Orthorhombic Sc3TiNiPt from first principles

This crystal was built from Sc3ZrPd2 (P4/mmm) by replacing Pd by Ni, then replacing Zr by Ti, then making a 2 + 2 superlattice of Ni and Pt (110) planes (on the ordered crystal's own axes).

Method
PBEsol: plane-wave DFT (our DFT code), gave the structure
HSE06: hybrid DFT (our DFT code), relaxed for itself
MACE-MPA-0: machine-learned potential, relaxed for itself

Computing times, on virtual CPUs of a shared AMD EPYC server
Method | k-points | One run
PBEsol (our DFT code) | 7×3×3 | 80 s on 1 CPU
r2SCAN (VASP) | 7×3×3 | not given
TM (VASP) | 7×3×3 | not given
HSE06 (our DFT code) | 7×3×3 | 95 s on 12 CPUs
MACE-MPA-0 | n/a | under 1 s on 1 CPU
One run is the wall time to compute the 24-atom cell from scratch, at fixed geometry with those k-points, plus any analysis of its bands, orbitals and charges, which differs between methods.

A machine-learned potential finds that this structure, once disturbed, distorts and gains at least 8 meV per atom. The properties listed below are for a state with no moment on Ni. HSE06 tends to make a metal's bands too wide and its moments too large, so a GGA is often nearer to measurement. The density of states is a broadened average over interpolated bands, and can be 20% or more from the value at the Fermi level itself.

Structure
data_Sc3TiNiPt
_symmetry_space_group_name_H-M 'Pmma'
_symmetry_Int_Tables_number 51
_cell_length_a 4.543
_cell_length_b 10.046
_cell_length_c 9.156
_cell_angle_alpha 90
_cell_angle_beta 90
_cell_angle_gamma 90
loop_
_atom_site_label
_atom_site_fract_x
_atom_site_fract_y
_atom_site_fract_z
Sc1 0.25 0 0.1306
Sc2 0.25 0 0.6174
Sc3 0.25 0.3176 0.1272
Sc4 0.25 0.3024 0.6199
Ti1 0.75 0.5 0.1551
Ti2 0.25 0.5 0.3685
Pt1 0.75 0.1559 0.1267
Ni1 0.25 0.1475 0.3707

Properties
Property | PBEsol | HSE06 | MACE-MPA-0
Formation energy (eV/atom) | −0.524 | −0.578 | −0.533
Volume per atom (Å³) | 17.41 | 18.04 | 17.97
Bulk modulus (GPa) | n/a | n/a | 97
Density of states within 0.4 eV of E_F (states/eV per atom) | 0.96 | 0.58 | n/a

It has no band gap in PBEsol, and the states at the Fermi level are mainly Sc d and Ti d. It has none in HSE06 either.

Stability
At 0 K, MACE-MPA-0 finds no imaginary vibration in a supercell of 48 atoms.